Computed properties of Ta6ZrRu (I4/mmm)

Ta6ZrRu was derived from Ta6VRu (I4/mmm) by replacing V by Zr.

Structure relaxed by r2SCAN in the program VASP. Relaxed separately: PBEsol (Quantum ESPRESSO) and the machine-learned potential PET-MAD-S 1.6.

Computing times, on virtual CPUs of a shared Intel Xeon server
Method | k-points | One run
r2SCAN (VASP) | 8×8×8 | not given
r2SCAN (GPAW) | 8×8×8 | 11 min on 8 CPUs
PBEsol (Quantum ESPRESSO) | 8×8×8 | not given
SCAN+rVV10 (VASP) | 8×8×8 | not given
PET-MAD-S 1.6 | n/a | under 1 s on 1 CPU
One run is the wall time to compute the 8-atom cell from scratch, at fixed geometry with those k-points, plus any analysis of its bands, orbitals and charges, which differs between methods.

The density of states is a broadened average over interpolated bands, and can be 20% or more from the value at the Fermi level itself.

The crystal is tetragonal (I4/mmm). Its primitive cell in POSCAR format:
Ta6ZrRu
1.0
0 -4.6586 0
-4.6586 0 0
2.3293 -2.3293 -6.5386
Zr Ru Ta
1 1 6
Direct
0 0 0
0.5 0.5 0
0.247 0.753 0.5059
0.753 0.247 0.4941
0.6236 0.8764 0.7528
0.3764 0.1236 0.2472
0.1236 0.3764 0.7528
0.8764 0.6236 0.2472

Property | Method and value
Formation energy (eV/atom) | r2SCAN gives −0.075, PBEsol gives −0.076, PET-MAD-S 1.6 gives −0.066
Volume per atom (Å³) | r2SCAN gives 17.74, PBEsol gives 17.27, PET-MAD-S 1.6 gives 17.77
Bulk modulus (GPa) | PET-MAD-S 1.6 gives 153
Density of states at E_F (states/eV per atom) | r2SCAN gives 0.92, PBEsol gives 0.95

It has no band gap in r2SCAN, and the states at the Fermi level are mainly Ta d.

At 0 K, PET-MAD-S 1.6 finds no imaginary vibration in a supercell of 64 atoms.